Relaxed structures: Li2AgSn2

The outermost plane of Li on both faces of a (001) film of Li2AgSn2 was replaced by Na, Zn or Cd. The film has 10 atoms in its cell. They relaxed, at the in-plane lattice that an earlier step gave it.

A (001) film of Li2AgSn2, about 10 Å thick (on the ordered crystal's own axes), relaxed in PBEsol (VASP):
10
Lattice="4.5505 0 0 0 4.5505 0 0 0 21.026" pbc="T T F"
Li 2.275 2.275 6.447
Sn 0 0 6.612
Ag 2.275 0 8.049
Sn 2.275 2.275 9.518
Li 0 0 9.596
Li 2.275 0 11.43
Sn 0 2.275 11.508
Ag 0 0 12.977
Sn 2.275 0 14.414
Li 0 2.275 14.579

A (001) film of Li2AgSn2, about 10 Å thick (on the ordered crystal's own axes), with Na for the outermost Li, relaxed in PBEsol (VASP):
10
Lattice="4.5505 0 0 0 4.5505 0 0 0 21.1319" pbc="T T F"
Na 2.275 2.275 5.939
Sn 0 0 6.653
Ag 2.275 0 8.092
Li 0 0 9.612
Sn 2.275 2.275 9.575
Li 2.275 0 11.52
Sn 0 2.275 11.557
Ag 0 0 13.04
Sn 2.275 0 14.479
Na 0 2.275 15.193

A (001) film of Li2AgSn2, about 10 Å thick (on the ordered crystal's own axes), with Zn for the outermost Li, relaxed in PBEsol (VASP):
10
Lattice="4.5505 0 0 0 4.5505 0 0 0 21.1319" pbc="T T F"
Sn 0 0 6.379
Zn 2.275 2.275 6.656
Ag 2.275 0 8.01
Li 0 0 9.541
Sn 2.275 2.275 9.584
Sn 0 2.275 11.547
Li 2.275 0 11.591
Ag 0 0 13.122
Zn 0 2.275 14.476
Sn 2.275 0 14.753

A (001) film of Li2AgSn2, about 10 Å thick (on the ordered crystal's own axes), with Cd for the outermost Li, relaxed in PBEsol (VASP) (doubtful):
10
Lattice="4.5505 0 0 0 4.5505 0 0 0 21.1319" pbc="T T F"
Sn 0 0 6.395
Cd 2.275 2.275 6.37
Ag 2.275 0 8.059
Li 0 0 9.551
Sn 2.275 2.275 9.588
Sn 0 2.275 11.544
Li 2.275 0 11.581
Ag 0 0 13.073
Sn 2.275 0 14.736
Cd 0 2.275 14.762
